Relaxed structures: LaAuGa2

In LaAuGa2, one Ga atom in 16 was replaced by Si, Ge or In. All runs used one cell of 32 atoms, in which the atoms and the lattice relaxed.

LaAuGa2 (R-3m), relaxed in PBEsol:
{"group": "R-3m", "cell": {"a": 4.343, "c": 15.749}, "sites": [["Au", "3b", 0, 0, 0.5], ["Ga", "6c", 0, 0, 0.2166], ["La", "3a", 0, 0, 0]]}

LaAuGa2 (R-3m), relaxed in HSE06:
{"group": "R-3m", "cell": {"a": 4.373, "c": 16.165}, "sites": [["Au", "3b", 0, 0, 0.5], ["Ga", "6c", 0, 0, 0.215], ["La", "3a", 0, 0, 0]]}

Si substituting for Ga in LaAuGa2 (R-3m), 1 in 16, relaxed in r2SCAN:
{"group": "R3m", "cell": {"a": 8.683, "c": 32.52}, "sites": [["Au", "3a", 0, 0, 0.2478], ["Au", "3a", 0, 0, 0.7498], ["Au", "9b", 0.1668, 0.3336, 0.0839], ["Au", "9b", 0.1698, 0.3395, 0.5818], ["Ga", "3a", 0, 0, 0.1083], ["Ga", "3a", 0, 0, 0.3918], ["Ga", "3a", 0, 0, 0.6067], ["Ga", "9b", 0.1672, 0.3344, 0.4408], ["Ga", "9b", 0.1673, 0.3346, 0.7259], ["Ga", "9b", 0.1676, 0.3352, 0.2253], ["Ga", "9b", 0.1685, 0.337, 0.9419], ["La", "3a", 0, 0, 0], ["La", "3a", 0, 0, 0.4989], ["La", "9b", 0.0035, 0.5018, 0.5005], ["La", "9b", 0.1681, 0.3363, 0.3336], ["Si", "3a", 0, 0, 0.8953]]}

Si substituting for Ga in LaAuGa2 (R-3m), 1 in 16, relaxed in PBEsol:
{"group": "R3m", "cell": {"a": 8.662, "c": 31.574}, "sites": [["Au", "3a", 0, 0, 0.248], ["Au", "3a", 0, 0, 0.7497], ["Au", "9b", 0, 0.5, 0.7506], ["Au", "9b", 0.1696, 0.3392, 0.5819], ["Ga", "3a", 0, 0, 0.1094], ["Ga", "3a", 0, 0, 0.3909], ["Ga", "3a", 0, 0, 0.6073], ["Ga", "9b", 0.1671, 0.3341, 0.4413], ["Ga", "9b", 0.1673, 0.3346, 0.7252], ["Ga", "9b", 0.1674, 0.3348, 0.2246], ["Ga", "9b", 0.1683, 0.3365, 0.9427], ["La", "3a", 0, 0, 0], ["La", "3a", 0, 0, 0.4989], ["La", "9b", 0.0049, 0.5025, 0.5007], ["La", "9b", 0.1682, 0.3364, 0.3333], ["Si", "3a", 0, 0, 0.8948]]}

Si substituting for Ga in LaAuGa2 (R-3m), 1 in 16, relaxed in HSE06:
{"group": "R3m", "cell": {"a": 8.712, "c": 32.439}, "sites": [["Au", "3a", 0, 0, 0.2474], ["Au", "3a", 0, 0, 0.7496], ["Au", "9b", 0.1667, 0.3335, 0.0841], ["Au", "9b", 0.1698, 0.3397, 0.5818], ["Ga", "3a", 0, 0, 0.1084], ["Ga", "3a", 0, 0, 0.3919], ["Ga", "3a", 0, 0, 0.6066], ["Ga", "9b", 0.1673, 0.3346, 0.4406], ["Ga", "9b", 0.1674, 0.3348, 0.726], ["Ga", "9b", 0.1676, 0.3352, 0.2254], ["Ga", "9b", 0.1685, 0.337, 0.9418], ["La", "3a", 0, 0, 0.4988], ["La", "3a", 0, 0, 0], ["La", "9b", 0.0046, 0.5023, 0.5007], ["La", "9b", 0.1681, 0.3363, 0.3336], ["Si", "3a", 0, 0, 0.8954]]}

Ge substituting for Ga in LaAuGa2 (R-3m), 1 in 16, relaxed in r2SCAN:
{"group": "R3m", "cell": {"a": 8.702, "c": 32.487}, "sites": [["Au", "3a", 0, 0, 0.2509], ["Au", "3a", 0, 0, 0.752], ["Au", "9b", 0.0006, 0.5003, 0.2497], ["Au", "9b", 0.1667, 0.3334, 0.0831], ["Ga", "3a", 0, 0, 0.3921], ["Ga", "3a", 0, 0, 0.608], ["Ga", "3a", 0, 0, 0.8923], ["Ga", "9b", 0.0013, 0.5006, 0.108], ["Ga", "9b", 0.0014, 0.5007, 0.8924], ["Ga", "9b", 0.0016, 0.5008, 0.6075], ["Ga", "9b", 0.004, 0.502, 0.3917], ["Ge", "3a", 0, 0, 0.1077], ["La", "3a", 0, 0, 0.0004], ["La", "3a", 0, 0, 0.501], ["La", "9b", 0.002, 0.501, 0.9996], ["La", "9b", 0.1667, 0.3334, 0.8332]]}

Ge substituting for Ga in LaAuGa2 (R-3m), 1 in 16, relaxed in PBEsol:
{"group": "R3m", "cell": {"a": 8.682, "c": 31.517}, "sites": [["Au", "3a", 0, 0, 0.2509], ["Au", "3a", 0, 0, 0.7517], ["Au", "9b", 0.0002, 0.5001, 0.7498], ["Au", "9b", 0.0004, 0.5002, 0.2498], ["Ga", "3a", 0, 0, 0.3916], ["Ga", "3a", 0, 0, 0.6088], ["Ga", "3a", 0, 0, 0.8913], ["Ga", "9b", 0.0011, 0.5006, 0.1087], ["Ga", "9b", 0.0012, 0.5006, 0.8917], ["Ga", "9b", 0.0015, 0.5008, 0.6081], ["Ga", "9b", 0.0035, 0.5017, 0.391], ["Ge", "3a", 0, 0, 0.1084], ["La", "3a", 0, 0, 0.0005], ["La", "3a", 0, 0, 0.5009], ["La", "9b", 0.0021, 0.5011, 0.9998], ["La", "9b", 0.167, 0.3341, 0.833]]}

Ge substituting for Ga in LaAuGa2 (R-3m), 1 in 16, relaxed in HSE06:
{"group": "R3m", "cell": {"a": 8.731, "c": 32.416}, "sites": [["Au", "3a", 0, 0, 0.2477], ["Au", "3a", 0, 0, 0.749], ["Au", "9b", 0.1669, 0.3338, 0.5835], ["Au", "9b", 0.1669, 0.3339, 0.0837], ["Ga", "3a", 0, 0, 0.1077], ["Ga", "3a", 0, 0, 0.3921], ["Ga", "3a", 0, 0, 0.6076], ["Ga", "9b", 0.1673, 0.3347, 0.2255], ["Ga", "9b", 0.1674, 0.3348, 0.4408], ["Ga", "9b", 0.1674, 0.3349, 0.726], ["Ga", "9b", 0.1686, 0.3371, 0.9415], ["Ge", "3a", 0, 0, 0.8927], ["La", "3a", 0, 0, 0.4988], ["La", "3a", 0, 0, 0.9997], ["La", "9b", 0.0008, 0.5004, 0.5002], ["La", "9b", 0.1677, 0.3354, 0.3337]]}

In substituting for Ga in LaAuGa2 (R-3m), 1 in 16, relaxed in r2SCAN:
{"group": "R3m", "cell": {"a": 8.745, "c": 32.571}, "sites": [["Au", "3a", 0, 0, 0.2502], ["Au", "3a", 0, 0, 0.7495], ["Au", "9b", 0.0079, 0.504, 0.2531], ["Au", "9b", 0.1672, 0.3344, 0.0825], ["Ga", "3a", 0, 0, 0.1051], ["Ga", "3a", 0, 0, 0.3929], ["Ga", "3a", 0, 0, 0.6098], ["Ga", "9b", 0.0003, 0.5002, 0.1079], ["Ga", "9b", 0.0005, 0.5002, 0.3921], ["Ga", "9b", 0.0006, 0.5003, 0.8927], ["Ga", "9b", 0.1679, 0.3358, 0.9408], ["In", "3a", 0, 0, 0.8897], ["La", "3a", 0, 0, 0.5007], ["La", "3a", 0, 0, 0.9999], ["La", "9b", 0.0016, 0.5008, 0.0004], ["La", "9b", 0.1724, 0.3448, 0.8313]]}

In substituting for Ga in LaAuGa2 (R-3m), 1 in 16, relaxed in PBEsol:
{"group": "R3m", "cell": {"a": 8.722, "c": 31.595}, "sites": [["Au", "3a", 0, 0, 0.2503], ["Au", "3a", 0, 0, 0.7497], ["Au", "9b", 0.0074, 0.5037, 0.2529], ["Au", "9b", 0.1673, 0.3346, 0.0825], ["Ga", "3a", 0, 0, 0.1053], ["Ga", "3a", 0, 0, 0.3924], ["Ga", "3a", 0, 0, 0.6105], ["Ga", "9b", 0, 0.5, 0.1088], ["Ga", "9b", 0.0004, 0.5002, 0.8921], ["Ga", "9b", 0.0008, 0.5004, 0.3913], ["Ga", "9b", 0.1676, 0.3353, 0.9414], ["In", "3a", 0, 0, 0.8885], ["La", "3a", 0, 0, 0.5008], ["La", "3a", 0, 0, 0.9999], ["La", "9b", 0.0018, 0.5009, 0.0004], ["La", "9b", 0.1731, 0.3463, 0.8314]]}

In substituting for Ga in LaAuGa2 (R-3m), 1 in 16, relaxed in HSE06:
{"group": "R3m", "cell": {"a": 8.781, "c": 32.447}, "sites": [["Au", "3a", 0, 0, 0.2505], ["Au", "3a", 0, 0, 0.7496], ["Au", "9b", 0.0073, 0.5037, 0.253], ["Au", "9b", 0.1671, 0.3342, 0.0824], ["Ga", "3a", 0, 0, 0.105], ["Ga", "3a", 0, 0, 0.393], ["Ga", "3a", 0, 0, 0.6094], ["Ga", "9b", 0.0005, 0.5002, 0.1079], ["Ga", "9b", 0.0007, 0.5003, 0.8928], ["Ga", "9b", 0.0007, 0.5003, 0.3922], ["Ga", "9b", 0.1678, 0.3356, 0.9406], ["In", "3a", 0, 0, 0.8898], ["La", "3a", 0, 0, 0.5007], ["La", "3a", 0, 0, 0.9999], ["La", "9b", 0.0014, 0.5007, 0.0004], ["La", "9b", 0.1724, 0.3449, 0.8314]]}
